Relaxed structures: Cd3Zn5S4Se4

One point defect at a time was put into Cd3Zn5S4Se4: Zn-on-Cd antisite (site 1 of 3); Cd vacancy (site 3 of 3). The perfect cell has 32 atoms. Its lattice was held, and the atoms relaxed.

Cd3Zn5S4Se4 (P1), relaxed in PBEsol (VASP):
32
Lattice="0 -7.979 0 1.7876 3.9895 -6.7217 11.8184 -1.9947 6.715" pbc="T T T"
Cd 4.7 -1.995 -4.746
Cd 4.7 1.995 -4.746
Zn 0.993 -1.995 -3.362
Zn 0.993 1.994 -3.362
S 3.217 -5.985 -2.669
S 3.217 -1.995 -2.669
Cd 7.257 -1.995 -1.684
Cd 7.257 1.994 -1.684
Zn 3.568 -3.99 -1.432
Zn 3.568 -0.001 -1.432
S 9.644 -5.984 -0.939
S 9.644 -1.995 -0.939
Se 5.908 -3.99 -0.716
Se 5.908 0 -0.716
Zn 0.083 -7.977 0.046
Zn 0.083 -3.988 0.046
S 2.34 -3.989 0.545
S 2.34 0 0.545
Zn 9.867 -5.985 1.355
Zn 9.867 -1.996 1.355
Zn 6.304 -7.978 1.682
Zn 6.304 -3.989 1.682
Se 12.251 -5.984 2.028
Se 12.251 -1.995 2.028
Se 8.713 -3.99 2.173
Se 8.713 -0.001 2.173
S 5.384 -5.984 2.522
S 5.384 -1.994 2.522
Cd 8.978 -7.979 4.769
Cd 8.978 -3.989 4.769
Se 11.497 -7.978 5.418
Se 11.497 -3.988 5.418

A neutral Zn-on-Cd antisite (site 1 of 3) in Cd3Zn5S4Se4 (P1), 32-atom cell, relaxed in PBEsol (VASP):
32
Lattice="0 -7.979 0 1.7876 3.9895 -6.7217 11.8184 -1.9947 6.715" pbc="T T T"
Cd 4.66 1.997 -4.759
Cd 4.704 -1.997 -4.745
Zn 0.996 -1.992 -3.36
Zn 0.955 1.993 -3.348
S 3.192 -5.99 -2.661
S 3.226 -1.99 -2.664
Cd 7.304 -5.967 -1.689
Cd 7.303 -2.013 -1.678
Zn 3.567 -3.992 -1.435
Zn 3.605 0.001 -1.422
S 9.721 -5.884 -0.98
S 9.723 -2.094 -0.979
Se 5.912 -3.992 -0.72
Se 5.97 0.002 -0.703
Zn 0.06 -7.954 0.017
Zn 0.053 -4.014 0.019
S 2.315 -4.003 0.531
S 2.325 0.014 0.526
Zn 9.865 -5.983 1.353
Zn 9.865 -1.997 1.354
Zn 6.347 -7.983 1.71
Zn 6.288 -3.985 1.681
Se 12.257 -5.982 2.025
Se 12.251 -1.997 2.025
Se 8.698 -3.989 2.171
Se 8.75 -0.001 2.309
S 5.388 -5.988 2.524
S 5.358 -1.99 2.515
Zn 8.95 -7.979 4.804
Cd 8.968 -3.989 4.773
Se 11.343 -7.979 5.373
Se 11.494 -3.989 5.415

A neutral Cd vacancy (site 3 of 3) in Cd3Zn5S4Se4 (P1), 32-atom cell, spin-polarized, relaxed in PBEsol (VASP):
31
Lattice="0 -7.979 0 1.7876 3.9895 -6.7217 11.8184 -1.9947 6.715" pbc="T T T"
Cd 4.769 -1.996 -4.73
Cd 4.713 1.999 -4.737
Zn 0.994 -1.995 -3.354
Zn 1.029 1.996 -3.331
S 3.216 -1.993 -2.678
S 3.26 -5.983 -2.626
Cd 7.171 -5.986 -1.631
Zn 3.679 -3.961 -1.4
Zn 3.674 -0.024 -1.396
S 9.608 -5.984 -0.929
S 9.368 -1.996 -0.945
Se 6.035 -3.748 -0.796
Se 6.03 -0.241 -0.792
Zn 0.094 -7.981 0.031
Zn 0.117 -3.986 0.035
S 2.367 -3.989 0.54
S 2.35 0.002 0.536
Zn 9.877 -1.992 1.271
Zn 9.836 -5.989 1.37
Zn 6.29 -7.961 1.633
Zn 6.292 -4.011 1.629
Se 12.255 -5.993 2.026
Se 12.264 -1.985 2.02
Se 8.718 -3.975 2.203
Se 8.714 -0.017 2.207
S 5.421 -5.985 2.49
S 5.398 -1.996 2.534
Cd 8.867 -7.877 4.84
Cd 8.86 -4.092 4.836
Se 11.448 -7.974 5.409
Se 11.438 -3.994 5.403
